Relaxed structures: Sc3GaO

Films of Sc3GaO with (110) faces were cut to different thicknesses. Each has the bulk's composition, and bare surfaces. Indices refer to the conventional cell of the ordered crystal (Cmcm). The in-plane lattice was held at the bulk's, and all atoms relaxed.

Sc3GaO (Cmcm), relaxed in r2SCAN+D3(BJ)-ATM:
{"group": "Cmcm", "cell": {"a": 3.348, "b": 11.318, "c": 8.691}, "sites": [["Ga", "4c", 0, 0.2543, 0.25], ["O", "4a", 0, 0, 0], ["Sc", "4c", 0, 0.0458, 0.75], ["Sc", "8f", 0, 0.3729, 0.5464]]}

The (110) surface of Sc3GaO (Cmcm), 6.4 Å film, relaxed in r2SCAN:
20
Lattice="8.7179 0 0 0 5.928 0 0 0 18.5523" pbc="T T F"
Sc 4.786 5.105 6.603
Sc 8.291 5.105 6.603
Ga 2.179 3.948 7.002
Sc 6.538 1.468 7.54
Sc 2.179 0.671 7.742
O 4.401 0.888 7.731
O 8.675 0.888 7.731
Ga 6.538 4.08 8.479
Sc 0.377 2.825 8.854
Sc 3.982 2.825 8.854
Sc 4.736 0.024 9.699
Sc 8.341 0.024 9.699
Ga 2.179 4.698 10.073
O 0.043 1.962 10.822
O 4.316 1.962 10.822
Sc 6.538 2.178 10.811
Sc 2.179 1.382 11.012
Ga 6.538 4.83 11.551
Sc 0.427 3.672 11.949
Sc 3.932 3.672 11.949

The (110) surface of Sc3GaO (Cmcm), 6.4 Å film, relaxed in PBEsol:
20
Lattice="8.697 0 0 0 5.8583 0 0 0 18.5523" pbc="T T F"
Sc 4.763 5.032 6.642
Sc 8.282 5.032 6.642
Ga 2.174 3.901 7.056
Sc 6.523 1.451 7.566
O 4.394 0.889 7.726
O 8.651 0.889 7.726
Sc 2.174 0.679 7.759
Ga 6.523 4.047 8.517
Sc 0.351 2.793 8.86
Sc 3.997 2.793 8.86
Sc 4.7 0.023 9.692
Sc 8.346 0.023 9.692
Ga 2.174 4.627 10.035
O 0.046 1.927 10.826
O 4.303 1.927 10.826
Sc 6.523 2.137 10.794
Sc 2.174 1.366 10.986
Ga 6.523 4.774 11.496
Sc 0.415 3.643 11.91
Sc 3.934 3.643 11.91

The (110) surface of Sc3GaO (Cmcm), 6.4 Å film, relaxed in r2SCAN+D3(BJ)-ATM:
20
Lattice="8.6916 0 0 0 5.9014 0 0 0 18.5523" pbc="T T F"
Sc 4.772 5.075 6.603
Sc 8.265 5.075 6.603
Ga 2.173 3.923 7.004
Sc 6.519 1.465 7.538
Sc 2.173 0.67 7.739
O 4.388 0.886 7.73
O 8.649 0.886 7.73
Ga 6.519 4.063 8.484
Sc 0.376 2.814 8.858
Sc 3.97 2.814 8.858
Sc 4.722 0.023 9.695
Sc 8.316 0.023 9.695
Ga 2.173 4.676 10.068
O 0.042 1.951 10.823
O 4.303 1.951 10.823
Sc 6.519 2.167 10.813
Sc 2.173 1.372 11.014
Ga 6.519 4.815 11.548
Sc 0.426 3.663 11.949
Sc 3.919 3.663 11.949

The (110) surface of Sc3GaO (Cmcm), 9.5 Å film, relaxed in r2SCAN:
30
Lattice="8.7179 0 0 0 5.928 0 0 0 21.7333" pbc="T T F"
Sc 4.771 5.095 6.584
Sc 8.306 5.095 6.584
Ga 2.179 3.941 7.041
Sc 6.538 1.45 7.482
Sc 2.179 0.691 7.724
O 4.42 0.882 7.714
O 8.657 0.882 7.714
Ga 6.538 4.06 8.371
Sc 0.356 2.785 8.862
Sc 4.003 2.785 8.862
Sc 4.803 0.01 9.704
Sc 8.274 0.01 9.704
Ga 2.179 4.691 9.89
Sc 6.538 2.454 10.751
O 0 1.9 10.867
O 4.359 1.9 10.867
Sc 2.179 1.346 10.982
Ga 6.538 5.037 11.844
Sc 0.444 3.79 12.03
Sc 3.915 3.79 12.03
Sc 4.715 1.015 12.871
Sc 8.362 1.015 12.871
Ga 2.179 5.668 13.362
O 0.061 2.918 14.019
O 4.298 2.918 14.019
Sc 6.538 3.108 14.009
Sc 2.179 2.35 14.251
Ga 6.538 5.786 14.692
Sc 0.412 4.632 15.15
Sc 3.947 4.632 15.15

The (110) surface of Sc3GaO (Cmcm), 9.5 Å film, relaxed in PBEsol:
30
Lattice="8.697 0 0 0 5.8583 0 0 0 21.7333" pbc="T T F"
Sc 4.73 5.017 6.646
Sc 8.316 5.017 6.646
Ga 2.174 3.882 7.093
Sc 6.523 1.42 7.527
O 4.407 0.876 7.742
O 8.639 0.876 7.742
Sc 2.174 0.692 7.763
Ga 6.523 4.031 8.415
Sc 0.329 2.752 8.879
Sc 4.02 2.752 8.879
Sc 4.771 0.008 9.724
Sc 8.275 0.008 9.724
Ga 2.174 4.627 9.908
Sc 6.523 2.402 10.762
O 0 1.878 10.867
O 4.349 1.878 10.867
Sc 2.174 1.353 10.972
Ga 6.523 4.986 11.825
Sc 0.422 3.747 12.01
Sc 3.926 3.747 12.01
Sc 4.677 1.003 12.855
Sc 8.368 1.003 12.855
Ga 2.174 5.583 13.318
O 0.058 2.879 13.991
O 4.29 2.879 13.991
Sc 6.523 3.063 13.971
Sc 2.174 2.335 14.206
Ga 6.523 5.731 14.641
Sc 0.381 4.596 15.088
Sc 3.967 4.596 15.088

The (110) surface of Sc3GaO (Cmcm), 9.5 Å film, relaxed in r2SCAN+D3(BJ)-ATM:
30
Lattice="8.6916 0 0 0 5.9014 0 0 0 21.7333" pbc="T T F"
Sc 4.756 5.065 6.589
Sc 8.282 5.065 6.589
Ga 2.173 3.917 7.051
Sc 6.519 1.445 7.487
Sc 2.173 0.689 7.73
O 4.406 0.878 7.719
O 8.631 0.878 7.719
Ga 6.519 4.044 8.38
Sc 0.353 2.773 8.87
Sc 3.992 2.773 8.87
Sc 4.789 0.006 9.707
Sc 8.249 0.006 9.707
Ga 2.173 4.669 9.894
Sc 6.519 2.444 10.752
O 0 1.891 10.867
O 4.346 1.891 10.867
Sc 2.173 1.338 10.982
Ga 6.519 5.015 11.839
Sc 0.443 3.776 12.027
Sc 3.903 3.776 12.027
Sc 4.699 1.009 12.863
Sc 8.338 1.009 12.863
Ga 2.173 5.64 13.353
O 0.06 2.905 14.014
O 4.285 2.905 14.014
Sc 6.519 3.094 14.003
Sc 2.173 2.338 14.247
Ga 6.519 5.767 14.682
Sc 0.41 4.619 15.144
Sc 3.936 4.619 15.144

The (110) surface of Sc3GaO (Cmcm), 12.7 Å film, relaxed in r2SCAN:
40
Lattice="8.7179 0 0 0 5.928 0 0 0 24.9143" pbc="T T F"
Sc 4.753 5.09 6.556
Sc 8.324 5.09 6.556
Ga 2.179 3.917 7.003
Sc 6.538 1.444 7.473
Sc 2.179 0.672 7.725
O 4.407 0.87 7.695
O 8.67 0.87 7.695
Ga 6.538 4.064 8.33
Sc 0.352 2.79 8.839
Sc 4.007 2.79 8.839
Sc 4.791 0.005 9.673
Sc 8.286 0.005 9.673
Ga 2.179 4.677 9.936
Sc 6.538 2.406 10.693
O 4.369 1.894 10.856
O 8.708 1.894 10.856
Sc 2.179 1.38 10.95
Ga 6.538 5.036 11.725
Sc 0.414 3.752 12.029
Sc 3.945 3.752 12.029
Sc 4.772 0.997 12.885
Sc 8.304 0.997 12.885
Ga 2.179 5.642 13.19
Sc 6.538 3.369 13.964
O 0.01 2.856 14.058
O 4.349 2.856 14.058
Sc 2.179 2.344 14.221
Ga 6.538 0.073 14.978
Sc 0.432 4.745 15.242
Sc 3.927 4.745 15.242
Sc 4.711 1.96 16.075
Sc 8.366 1.96 16.075
Ga 2.179 0.685 16.584
O 0.048 3.88 17.219
O 4.311 3.88 17.219
Sc 6.538 4.077 17.189
Sc 2.179 3.305 17.441
Ga 6.538 0.833 17.911
Sc 0.394 5.587 18.358
Sc 3.965 5.587 18.358

The (110) surface of Sc3GaO (Cmcm), 12.7 Å film, relaxed in PBEsol:
40
Lattice="8.697 0 0 0 5.8583 0 0 0 24.9143" pbc="T T F"
Sc 4.718 5.021 6.64
Sc 8.328 5.021 6.64
Ga 2.174 3.866 7.085
Sc 6.523 1.42 7.546
O 4.394 0.872 7.745
O 8.652 0.872 7.745
Sc 2.174 0.678 7.784
Ga 6.523 4.041 8.404
Sc 0.33 2.764 8.882
Sc 4.018 2.764 8.882
Sc 4.759 0.009 9.717
Sc 8.286 0.009 9.717
Ga 2.174 4.619 9.976
Sc 6.523 2.367 10.718
O 4.358 1.874 10.877
O 8.688 1.874 10.877
Sc 2.174 1.385 10.966
Ga 6.523 4.982 11.731
Sc 0.394 3.712 12.037
Sc 3.954 3.712 12.037
Sc 4.743 0.982 12.877
Sc 8.303 0.982 12.877
Ga 2.174 5.57 13.184
Sc 6.523 3.309 13.948
O 0.009 2.82 14.037
O 4.339 2.82 14.037
Sc 2.174 2.327 14.196
Ga 6.523 0.075 14.938
Sc 0.411 4.685 15.198
Sc 3.938 4.685 15.198
Sc 4.679 1.93 16.032
Sc 8.367 1.93 16.032
Ga 2.174 0.652 16.51
Sc 6.523 4.016 17.131
O 0.045 3.822 17.169
O 4.303 3.822 17.169
Sc 2.174 3.273 17.368
Ga 6.523 0.828 17.829
Sc 0.369 5.531 18.274
Sc 3.979 5.531 18.274

The (110) surface of Sc3GaO (Cmcm), 12.7 Å film, relaxed in r2SCAN+D3(BJ)-ATM:
40
Lattice="8.6916 0 0 0 5.9014 0 0 0 24.9143" pbc="T T F"
Sc 4.739 5.06 6.568
Sc 8.299 5.06 6.568
Ga 2.173 3.893 7.019
Sc 6.519 1.439 7.484
Sc 2.173 0.67 7.736
O 4.393 0.866 7.706
O 8.644 0.866 7.706
Ga 6.519 4.047 8.348
Sc 0.351 2.778 8.854
Sc 3.995 2.778 8.854
Sc 4.776 0.002 9.682
Sc 8.262 0.002 9.682
Ga 2.173 4.654 9.946
Sc 6.519 2.394 10.702
O 4.356 1.883 10.861
O 8.682 1.883 10.861
Sc 2.173 1.373 10.958
Ga 6.519 5.015 11.726
Sc 0.412 3.738 12.03
Sc 3.934 3.738 12.03
Sc 4.758 0.991 12.884
Sc 8.28 0.991 12.884
Ga 2.173 5.615 13.188
Sc 6.519 3.356 13.956
O 0.01 2.845 14.053
O 4.336 2.845 14.053
Sc 2.173 2.334 14.213
Ga 6.519 0.074 14.968
Sc 0.43 4.727 15.232
Sc 3.916 4.727 15.232
Sc 4.696 1.95 16.061
Sc 8.341 1.95 16.061
Ga 2.173 0.681 16.566
O 0.047 3.862 17.208
O 4.298 3.862 17.208
Sc 6.519 4.059 17.179
Sc 2.173 3.289 17.43
Ga 6.519 0.835 17.896
Sc 0.393 5.57 18.346
Sc 3.953 5.57 18.346
